Crystal record: Ba2BiSbO5 (P21)

Ba2BiSbO5 was modelled from Ba2Bi2O5 (P21/c) by replacing 50% of the Bi by Sb in an ordered pattern.

r2SCAN: meta-GGA DFT, gave the structure
HSE06: hybrid DFT, relaxed for itself
PBEsol: plane-wave DFT, relaxed for itself

Computing times, on virtual CPUs of a shared AMD EPYC server
Method | k-points | One run
r2SCAN | 3×3×4 | 92 s on 1 CPU
PBEsol | 3×3×4 | 69 s on 1 CPU
r2SCAN+D4 | 3×3×4 | 64 s on 1 CPU
DD-PBE0+SOC | 2×2×2 | 2.2 min on 4 CPUs
HSE06 | 2×2×3 | 2.1 min on 1 CPU
One run is the wall time to compute the 18-atom cell from scratch, at fixed geometry with those k-points, plus any analysis of its bands, orbitals and charges, which differs between methods. One run of DD-PBE0+SOC leaves out the run for its permittivity. Semilocal runs correct the energies, forces and stresses of HSE06 for a coarse k-mesh, and a single run's time leaves them out.

Spin-orbit coupling is left out of the properties listed below, though the crystal holds Bi and Sb. The HSE06 k-mesh is coarse, which can put its gap about 0.05 eV off.

The crystal is monoclinic (P21). Its primitive cell in POSCAR format:
Ba2BiSbO5
1.0
7.3291 0 0.1336
0 7.5837 0
-0.9462 0 5.9144
O Ba Bi Sb
10 4 2 2
Direct
0.0155 0.9832 0.999
0.9845 0.4832 0.501
0.3037 0.7429 0.9501
0.6794 0.2561 0.0334
0.6963 0.2429 0.5499
0.3206 0.7561 0.4666
0.3121 0.0819 0.7358
0.6872 0.9169 0.2651
0.6879 0.5819 0.7642
0.3128 0.4169 0.2349
0.3653 0.0794 0.2311
0.6431 0.924 0.7685
0.6347 0.5794 0.2689
0.3569 0.424 0.7315
0.1309 0.6269 0.228
0.8691 0.1269 0.272
0.8627 0.3886 0.7659
0.1373 0.8886 0.7341

Property | r2SCAN | HSE06 | PBEsol
Band gap (eV) | 2.29 | 3.00 | 1.83
Formation energy (eV/atom) | −2.165 | −1.982 | −2.048
Volume per atom (Å³) | 18.32 | 18.47 | 17.80
Bulk modulus (GPa) | n/a | 43 | 55

In r2SCAN the gap is nearly direct; the valence edge is mainly O p.

At 0 K, r2SCAN finds no imaginary vibration at the zone centre. Its r2SCAN energy of mixing from Ba2Bi2O5 and Ba2Sb2O5 in the P21/c structure is −8 meV/atom.